Relaxed structures: RuIr5

Biaxial strain was applied to RuIr5 in the (001) plane. Positive strain is tensile. The atoms and the rest of the lattice relaxed, so that the only stress is the imposed one.

RuIr5 (Cmmm), relaxed in HSE06:
{"group": "Cmmm", "cell": {"a": 3.81, "b": 11.441, "c": 3.811}, "sites": [["Ir", "2c", 0, 0.5, 0.5], ["Ir", "4i", 0, 0.3358, 0], ["Ir", "4j", 0, 0.1659, 0.5], ["Ru", "2a", 0, 0, 0]]}

RuIr5 (Cmmm), +1% biaxial strain in the (001) plane, relaxed in r2SCAN:
{"group": "Cmmm", "cell": {"a": 3.871, "b": 11.617, "c": 3.803}, "sites": [["Ir", "2c", 0, 0.5, 0.5], ["Ir", "4i", 0, 0.3358, 0], ["Ir", "4j", 0, 0.166, 0.5], ["Ru", "2a", 0, 0, 0]]}

RuIr5 (Cmmm), +1% biaxial strain in the (001) plane, relaxed in PBEsol:
{"group": "Cmmm", "cell": {"a": 3.856, "b": 11.571, "c": 3.789}, "sites": [["Ir", "2c", 0, 0.5, 0.5], ["Ir", "4i", 0, 0.3356, 0], ["Ir", "4j", 0, 0.1659, 0.5], ["Ru", "2a", 0, 0, 0]]}

RuIr5 (Cmmm), +2% biaxial strain in the (001) plane, relaxed in r2SCAN:
{"group": "Cmmm", "cell": {"a": 3.909, "b": 11.732, "c": 3.774}, "sites": [["Ir", "2c", 0, 0.5, 0.5], ["Ir", "4i", 0, 0.336, 0], ["Ir", "4j", 0, 0.1661, 0.5], ["Ru", "2a", 0, 0, 0]]}

RuIr5 (Cmmm), +2% biaxial strain in the (001) plane, relaxed in PBEsol:
{"group": "Cmmm", "cell": {"a": 3.895, "b": 11.685, "c": 3.759}, "sites": [["Ir", "2c", 0, 0.5, 0.5], ["Ir", "4i", 0, 0.3357, 0], ["Ir", "4j", 0, 0.1659, 0.5], ["Ru", "2a", 0, 0, 0]]}

RuIr5 (Cmmm), +3% biaxial strain in the (001) plane, relaxed in r2SCAN:
{"group": "Cmmm", "cell": {"a": 3.947, "b": 11.847, "c": 3.746}, "sites": [["Ir", "2c", 0, 0.5, 0.5], ["Ir", "4i", 0, 0.3361, 0], ["Ir", "4j", 0, 0.1661, 0.5], ["Ru", "2a", 0, 0, 0]]}

RuIr5 (Cmmm), +3% biaxial strain in the (001) plane, relaxed in PBEsol:
{"group": "Cmmm", "cell": {"a": 3.933, "b": 11.8, "c": 3.731}, "sites": [["Ir", "2c", 0, 0.5, 0.5], ["Ir", "4i", 0, 0.3359, 0], ["Ir", "4j", 0, 0.166, 0.5], ["Ru", "2a", 0, 0, 0]]}

RuIr5 (Cmmm), +3% biaxial strain in the (001) plane, relaxed in HSE06:
{"group": "Cmmm", "cell": {"a": 3.925, "b": 11.784, "c": 3.729}, "sites": [["Ir", "2c", 0, 0.5, 0.5], ["Ir", "4i", 0, 0.3363, 0], ["Ir", "4j", 0, 0.166, 0.5], ["Ru", "2a", 0, 0, 0]]}

RuIr5 (Cmmm), +3% biaxial strain in the (001) plane, other dimensions held, relaxed in r2SCAN:
{"group": "Cmmm", "cell": {"a": 3.947, "b": 11.847, "c": 3.833}, "sites": [["Ir", "2c", 0, 0.5, 0.5], ["Ir", "4i", 0, 0.3363, 0], ["Ir", "4j", 0, 0.1661, 0.5], ["Ru", "2a", 0, 0, 0]]}

RuIr5 (Cmmm), +3% biaxial strain in the (001) plane, other dimensions held, relaxed in PBEsol:
{"group": "Cmmm", "cell": {"a": 3.933, "b": 11.8, "c": 3.819}, "sites": [["Ir", "2c", 0, 0.5, 0.5], ["Ir", "4i", 0, 0.336, 0], ["Ir", "4j", 0, 0.166, 0.5], ["Ru", "2a", 0, 0, 0]]}
